Relaxed structures from a DFT study of In on Zn's site in ZnTe (F-43m)

They can include metastable forms and reference structures, such as a clean host or a free molecule. Learned potentials proposed many of the starting structures, and made any amorphous part.

A periodic cell (InTe27Zn26, net moment 1 μB), relaxed in HSE06:
54
Lattice="9.1221 0 -9.1221 0 9.1221 -9.1221 9.1221 9.1221 0" pbc="T T T"
Te 10.711 10.729 -16.656
Te 13.669 13.664 -16.721
Te 16.55 16.596 -16.534
Zn 9.133 6.057 -15.16
Zn 15.204 12.167 -15.203
Te 10.642 7.606 -13.679
Te 7.598 10.649 -13.672
Te 13.679 10.64 -13.688
Te 10.644 13.662 -13.699
Te 16.72 13.668 -13.674
Te 13.684 16.697 -13.684
Zn 6.092 6.084 -12.155
Zn 12.171 6.099 -12.161
Zn 9.122 9.134 -12.158
Zn 15.19 9.13 -12.176
Zn 12.163 12.167 -12.164
Te 10.839 16.59 -10.821
Te 16.628 10.774 -10.736
Te 13.695 13.667 -10.651
Te 10.648 4.575 -10.643
Te 7.604 7.604 -10.641
Te 13.688 7.609 -10.637
Te 4.574 10.65 -10.647
Te 10.641 10.644 -10.64
Te 7.61 13.704 -10.633
In 9.101 18.137 -9.157
Zn 6.058 3.079 -9.093
Zn 3.089 6.054 -9.114
Zn 9.124 6.096 -9.119
Zn 15.168 6.062 -9.119
Zn 6.087 9.134 -9.122
Zn 12.162 9.134 -9.118
Zn 9.124 12.174 -9.121
Te 7.6 4.574 -7.596
Te 4.565 7.605 -7.602
Te 10.643 7.604 -7.602
Te 7.605 10.645 -7.604
Te 13.675 10.648 -7.595
Te 10.639 13.699 -7.607
Zn 3.038 3.063 -6.084
Zn 9.101 3.062 -6.068
Zn 6.083 6.099 -6.073
Zn 12.157 6.082 -6.086
Zn 3.052 9.123 -6.07
Zn 9.126 9.134 -6.083
Zn 6.024 0.035 -6.017
Te 4.563 4.566 -4.559
Te 7.607 7.608 -4.556
Te 10.649 10.647 -4.569
Zn 3.107 0.035 -3.1
Zn 0.029 3.077 -3.063
Zn 9.125 6.06 -3.077
Zn 6.092 3.066 -3.031
Zn 3.056 3.064 -0.02

A periodic cell (InTe27Zn26, charge +1), relaxed in DD-RSH-CAM:
54
Lattice="9.1221 0 -9.1221 0 9.1221 -9.1221 9.1221 9.1221 0" pbc="T T T"
Te 13.693 13.691 -16.707
Te 16.667 16.654 -16.667
Te 10.734 10.721 -16.628
Te 10.639 7.599 -13.663
Te 7.605 10.632 -13.672
Te 13.685 10.66 -13.681
Te 10.66 13.691 -13.673
Te 16.709 13.69 -13.689
Te 13.684 16.71 -13.682
Zn 6.091 6.099 -12.152
Zn 9.123 9.127 -12.145
Zn 12.152 12.159 -12.147
Te 16.636 10.71 -10.732
Te 13.676 13.69 -10.656
Te 10.697 16.655 -10.701
Te 10.635 4.566 -10.635
Te 7.604 7.604 -10.638
Te 13.663 7.596 -10.641
Te 4.57 10.633 -10.637
Te 10.639 10.636 -10.637
Te 7.6 13.658 -10.643
In 9.128 0.042 -9.115
Zn 6.039 3.083 -9.086
Zn 3.069 6.053 -9.077
Zn 9.123 6.103 -9.12
Zn 6.096 9.128 -9.12
Zn 12.15 9.127 -9.121
Zn 9.123 12.153 -9.12
Te 7.606 4.567 -7.609
Te 4.578 7.599 -7.605
Te 10.639 7.604 -7.605
Te 7.606 10.636 -7.605
Te 13.672 10.633 -7.606
Te 10.642 13.659 -7.601
Zn 3.047 3.04 -6.075
Zn 0.046 6.053 -6.05
Zn 6.077 6.071 -6.08
Zn 12.156 6.101 -6.089
Zn 9.123 9.126 -6.095
Zn 6.096 12.159 -6.092
Zn 6.051 0.035 -6.05
Zn 9.083 3.089 -6.032
Zn 3.087 9.073 -6.033
Te 4.56 4.552 -4.561
Te 7.602 7.596 -4.582
Te 10.638 10.633 -4.573
Zn 3.072 0.036 -3.071
Zn 0.038 3.084 -3.083
Zn 9.075 6.052 -3.068
Zn 6.039 9.069 -3.084
Zn 6.074 3.039 -3.046
Zn 3.043 6.071 -3.043
Zn 3.087 3.088 -0.035
Zn 6.054 6.053 -0.046

A periodic cell (InTe27Zn26, net moment 1 μB), relaxed in DD-RSH-CAM:
54
Lattice="9.1221 0 -9.1221 0 9.1221 -9.1221 9.1221 9.1221 0" pbc="T T T"
Zn 15.169 15.181 -18.22
Te 10.588 10.608 -16.776
Te 13.643 13.636 -16.739
Te 16.557 16.6 -16.512
Te 10.641 7.594 -13.674
Te 7.598 10.648 -13.661
Te 13.63 10.617 -13.734
Te 10.623 13.637 -13.722
Te 16.704 13.658 -13.703
Te 13.676 16.67 -13.69
Zn 12.184 6.103 -12.15
Zn 9.117 9.117 -12.156
Zn 15.164 9.135 -12.2
Zn 12.146 12.147 -12.182
Zn 9.144 15.183 -12.193
Zn 15.204 15.178 -12.164
Zn 6.107 12.198 -12.137
Te 16.564 10.857 -10.797
Te 10.857 16.598 -10.807
Te 7.591 7.585 -10.653
Te 13.663 13.659 -10.665
Te 10.649 4.574 -10.646
Te 13.701 7.613 -10.627
Te 4.582 10.649 -10.644
Te 10.637 10.633 -10.639
Te 7.622 13.716 -10.62
Zn 6.027 3.1 -9.076
Zn 3.088 6.045 -9.104
Zn 9.117 6.089 -9.126
Zn 6.087 9.117 -9.126
Zn 12.161 9.128 -9.115
Zn 9.125 12.166 -9.119
Te 7.596 4.574 -7.593
Te 4.569 7.594 -7.601
Te 10.639 7.596 -7.604
Te 7.605 10.633 -7.606
Te 13.677 10.638 -7.586
Te 10.644 13.685 -7.601
Zn 9.099 3.012 -6.109
Zn 3.047 3.058 -6.073
Zn 6.093 6.104 -6.059
Zn 12.146 6.059 -6.094
Zn 2.993 9.105 -6.127
Zn 9.128 9.128 -6.082
Zn 6.062 12.146 -6.095
Zn 6.023 0.029 -5.996
Zn 0.017 6.047 -6.037
Te 10.658 10.636 -4.565
Te 4.571 4.566 -4.55
Te 7.616 7.614 -4.542
Zn 3.127 0.028 -3.098
Zn 0.045 3.097 -3.092
In 8.924 8.941 -0.2
Zn 3.013 3.012 -0.02

A periodic cell (InTe27Zn26, charge -1), relaxed in DD-RSH-CAM:
54
Lattice="9.1221 0 -9.1221 0 9.1221 -9.1221 9.1221 9.1221 0" pbc="T T T"
Zn 12 12.013 -18.151
Zn 15.143 15.152 -18.12
Te 10.341 10.359 -17.021
Te 13.578 13.58 -16.718
Te 16.594 16.642 -16.471
Zn 12.006 9.24 -15.359
Zn 9.218 12.019 -15.36
Zn 15.185 12.172 -15.187
Zn 12.182 15.199 -15.183
Zn 9.154 6.081 -15.128
Zn 6.061 9.194 -15.091
Te 13.604 10.624 -13.761
Te 10.647 13.588 -13.779
Te 10.681 7.637 -13.67
Te 7.643 10.702 -13.652
Te 16.724 13.669 -13.674
Te 13.702 16.713 -13.66
Zn 9.179 3.12 -12.16
Zn 9.138 9.141 -12.153
Zn 3.152 9.192 -12.176
Zn 15.189 9.255 -12.179
Zn 12.18 12.175 -12.181
Zn 9.249 15.165 -12.213
Zn 6.108 6.085 -12.141
Zn 12.196 6.141 -12.125
Zn 6.125 12.213 -12.12
Te 10.887 16.657 -10.753
Te 16.685 10.855 -10.675
Te 10.695 4.59 -10.609
Te 7.619 7.614 -10.625
Te 13.717 7.639 -10.596
Te 4.595 10.702 -10.6
Te 10.664 10.659 -10.626
Te 7.64 13.719 -10.604
Te 13.694 13.675 -10.644
Zn 6.082 3.127 -9.064
Zn 3.121 6.086 -9.09
Zn 9.141 6.096 -9.103
Zn 6.093 9.142 -9.105
Zn 12.181 9.154 -9.091
Zn 9.145 12.183 -9.101
Te 4.577 7.641 -7.559
Te 10.666 7.617 -7.58
Te 7.621 10.661 -7.58
Te 13.7 10.675 -7.566
Te 10.662 13.717 -7.586
Te 7.636 4.592 -7.546
Zn 3.066 3.096 -6.056
Zn 9.157 9.156 -6.064
Zn 6.122 6.144 -6.045
Te 4.596 4.605 -4.527
Te 7.651 7.644 -4.527
Te 10.681 10.673 -4.542
In 8.078 8.033 -1.03

A periodic cell (InTe27Zn26, net moment 1 μB), relaxed in DD-RSH-CAM:
54
Lattice="9.1221 0 -9.1221 0 9.1221 -9.1221 9.1221 9.1221 0" pbc="T T T"
Te 10.695 10.713 -16.672
Te 13.669 13.664 -16.724
Te 16.557 16.609 -16.541
Zn 9.135 6.06 -15.162
Zn 15.204 12.167 -15.203
Te 10.642 7.608 -13.679
Te 13.679 10.638 -13.688
Te 7.599 10.65 -13.671
Te 10.641 13.662 -13.699
Te 16.722 13.668 -13.675
Te 13.685 16.695 -13.684
Zn 6.092 6.082 -12.154
Zn 12.171 6.099 -12.161
Zn 9.122 9.133 -12.157
Zn 15.194 9.129 -12.172
Zn 12.163 12.167 -12.165
Te 10.833 16.602 -10.814
Te 16.642 10.763 -10.721
Te 10.648 4.577 -10.643
Te 7.604 7.605 -10.641
Te 13.688 7.61 -10.636
Te 10.642 10.644 -10.64
Te 4.575 10.651 -10.645
Te 7.611 13.705 -10.632
Te 13.695 13.667 -10.649
In 9.099 18.129 -9.159
Zn 6.061 3.075 -9.091
Zn 3.086 6.057 -9.112
Zn 9.124 6.096 -9.12
Zn 15.172 6.065 -9.12
Zn 6.088 9.133 -9.122
Zn 12.161 9.133 -9.118
Zn 9.124 12.172 -9.121
Te 7.601 4.576 -7.596
Te 4.565 7.607 -7.602
Te 10.643 7.605 -7.602
Te 7.605 10.645 -7.603
Te 13.674 10.648 -7.596
Te 10.638 13.699 -7.608
Zn 3.037 3.062 -6.085
Zn 9.1 3.057 -6.073
Zn 6.083 6.099 -6.073
Zn 12.156 6.079 -6.087
Zn 3.048 9.122 -6.074
Zn 9.126 9.133 -6.084
Zn 6.024 0.04 -6.017
Te 4.563 4.566 -4.559
Te 7.608 7.61 -4.555
Te 10.648 10.648 -4.57
Zn 3.107 0.04 -3.1
Zn 0.031 3.074 -3.059
Zn 9.123 6.064 -3.073
Zn 6.092 3.066 -3.03
Zn 3.052 3.06 -0.021
